Relaxed structures: TaVO5

Hydrostatic pressure was applied to TaVO5. The atoms and the lattice relaxed at each pressure.

TaVO5 (P2/m), at 5 GPa, relaxed in PBEsol (VASP):
{"group": "P2/m", "cell": {"a": 6.327, "b": 3.567, "c": 7.4, "beta": 98.52}, "sites": [["O", "2m", 0.101, 0, 0.3801], ["O", "2m", 0.1539, 0, 0.8988], ["O", "2m", 0.4728, 0, 0.2131], ["O", "2n", 0.1731, 0.5, 0.1497], ["O", "2n", 0.2944, 0.5, 0.6025], ["Ta", "2m", 0.2187, 0, 0.6547], ["V", "2m", 0.209, 0, 0.1498]]}

TaVO5 (P2/m), at 10 GPa, relaxed in PBEsol (VASP):
{"group": "P2/m", "cell": {"a": 6.21, "b": 3.53, "c": 7.345, "beta": 97.4}, "sites": [["O", "2m", 0.101, 0, 0.3787], ["O", "2m", 0.1508, 0, 0.8952], ["O", "2m", 0.4756, 0, 0.2073], ["O", "2n", 0.1717, 0.5, 0.1465], ["O", "2n", 0.305, 0.5, 0.5936], ["Ta", "2m", 0.2231, 0, 0.6498], ["V", "2m", 0.2081, 0, 0.1453]]}

TaVO5 (P2/m), at 15 GPa, relaxed in PBEsol (VASP):
{"group": "P2/m", "cell": {"a": 6.126, "b": 3.499, "c": 7.299, "beta": 96.66}, "sites": [["O", "2m", 0.1013, 0, 0.3778], ["O", "2m", 0.1489, 0, 0.8932], ["O", "2m", 0.4782, 0, 0.2035], ["O", "2n", 0.1705, 0.5, 0.1448], ["O", "2n", 0.3123, 0.5, 0.5878], ["Ta", "2m", 0.2257, 0, 0.6466], ["V", "2m", 0.2082, 0, 0.1424]]}
